Relaxed structures: Cu3VSe2S2

Biaxial strain was applied to Cu3VSe2S2 in the (010) plane. Positive strain is tensile. Indices refer to the conventional cell of the ordered crystal (Cmm2). On the cubic axes of the simpler crystal in which Se and S aren't told apart, (010) is of the type {110}. The atoms and the rest of the lattice relaxed, so that the only stress is the imposed one.

Cu3VSe2S2 (Cmm2), -2.4% biaxial strain in the (010) plane, relaxed in r2SCAN (VASP):
{"group": "Cmm2", "cell": {"a": 7.435, "b": 8.029, "c": 5.344}, "sites": [["Cu", "2a", 0, 0, 0.496], ["Cu", "4c", 0.25, 0.25, 0.0059], ["S", "4e", 0, 0.2245, 0.2403], ["Se", "4d", 0.24, 0.5, 0.7548], ["V", "2a", 0, 0, 0.0021]]}

Cu3VSe2S2 (Cmm2), -2.4% biaxial strain in the (010) plane, relaxed in PBE (VASP):
{"group": "Cmm2", "cell": {"a": 7.502, "b": 8.123, "c": 5.405}, "sites": [["Cu", "2a", 0, 0, 0.4964], ["Cu", "4c", 0.25, 0.25, 0.0056], ["S", "4e", 0, 0.2231, 0.2393], ["Se", "4d", 0.2401, 0.5, 0.7558], ["V", "2a", 0, 0, 0.0023]]}

Cu3VSe2S2 (Cmm2), -1.2% biaxial strain in the (010) plane, relaxed in r2SCAN (VASP):
{"group": "Cmm2", "cell": {"a": 7.526, "b": 7.96, "c": 5.41}, "sites": [["Cu", "2a", 0, 0, 0.4949], ["Cu", "4c", 0.25, 0.25, 0.0084], ["S", "4e", 0, 0.2259, 0.2379], ["Se", "4d", 0.2438, 0.5, 0.7556], ["V", "2a", 0, 0, 0.0014]]}

Cu3VSe2S2 (Cmm2), -1.2% biaxial strain in the (010) plane, relaxed in PBE (VASP):
{"group": "Cmm2", "cell": {"a": 7.594, "b": 8.052, "c": 5.471}, "sites": [["Cu", "2a", 0, 0, 0.4949], ["Cu", "4c", 0.25, 0.25, 0.0085], ["S", "4e", 0, 0.2246, 0.2368], ["Se", "4d", 0.244, 0.5, 0.7565], ["V", "2a", 0, 0, 0.0015]]}

Cu3VSe2S2 (Cmm2), +1.2% biaxial strain in the (010) plane, relaxed in r2SCAN (VASP):
{"group": "Cmm2", "cell": {"a": 7.709, "b": 7.823, "c": 5.542}, "sites": [["Cu", "2a", 0, 0, 0.4917], ["Cu", "4c", 0.25, 0.25, 0.014], ["S", "4e", 0, 0.2288, 0.2331], ["Se", "4d", 0.2486, 0, 0.7572], ["V", "2a", 0, 0, 0.9999]]}

Cu3VSe2S2 (Cmm2), +1.2% biaxial strain in the (010) plane, relaxed in PBE (VASP):
{"group": "Cmm2", "cell": {"a": 7.779, "b": 7.917, "c": 5.604}, "sites": [["Cu", "2a", 0, 0, 0.4919], ["Cu", "4c", 0.25, 0.25, 0.0134], ["S", "4e", 0, 0.2275, 0.2322], ["Se", "4d", 0.2483, 0, 0.7583], ["V", "2a", 0, 0, 0.0004]]}

Cu3VSe2S2 (Cmm2), +2.4% biaxial strain in the (010) plane, relaxed in r2SCAN (VASP):
{"group": "Cmm2", "cell": {"a": 7.758, "b": 7.801, "c": 5.607}, "sites": [["Cu", "2a", 0, 0, 0.5097], ["Cu", "4c", 0.25, 0.25, 0.9837], ["S", "4d", 0.2303, 0, 0.7692], ["Se", "4e", 0, 0.2449, 0.2419], ["V", "2a", 0, 0, 0.0007]]}

Cu3VSe2S2 (Cmm2), +2.4% biaxial strain in the (010) plane, relaxed in PBE (VASP):
{"group": "Cmm2", "cell": {"a": 7.852, "b": 7.871, "c": 5.671}, "sites": [["Cu", "2a", 0, 0, 0.5097], ["Cu", "4c", 0.25, 0.25, 0.9842], ["S", "4d", 0.2289, 0, 0.7701], ["Se", "4e", 0, 0.2445, 0.2408], ["V", "2a", 0, 0, 0.0001]]}

Cu3VSe2S2 (Cmm2), +2.4% biaxial strain in the (010) plane, other dimensions held, relaxed in r2SCAN (VASP):
{"group": "Cmm2", "cell": {"a": 7.801, "b": 7.888, "c": 5.607}, "sites": [["Cu", "2a", 0, 0, 0.491], ["Cu", "4c", 0.25, 0.25, 0.0142], ["S", "4e", 0, 0.2269, 0.2303], ["Se", "4d", 0.2454, 0, 0.7599], ["V", "2a", 0, 0, 0.0001]]}

Cu3VSe2S2 (Cmm2), +2.4% biaxial strain in the (010) plane, other dimensions held, relaxed in PBE (VASP):
{"group": "Cmm2", "cell": {"a": 7.871, "b": 7.982, "c": 5.671}, "sites": [["Cu", "2a", 0, 0, 0.4908], ["Cu", "4c", 0.25, 0.25, 0.014], ["S", "4e", 0, 0.2257, 0.2295], ["Se", "4d", 0.245, 0, 0.7609], ["V", "2a", 0, 0, 0.0005]]}
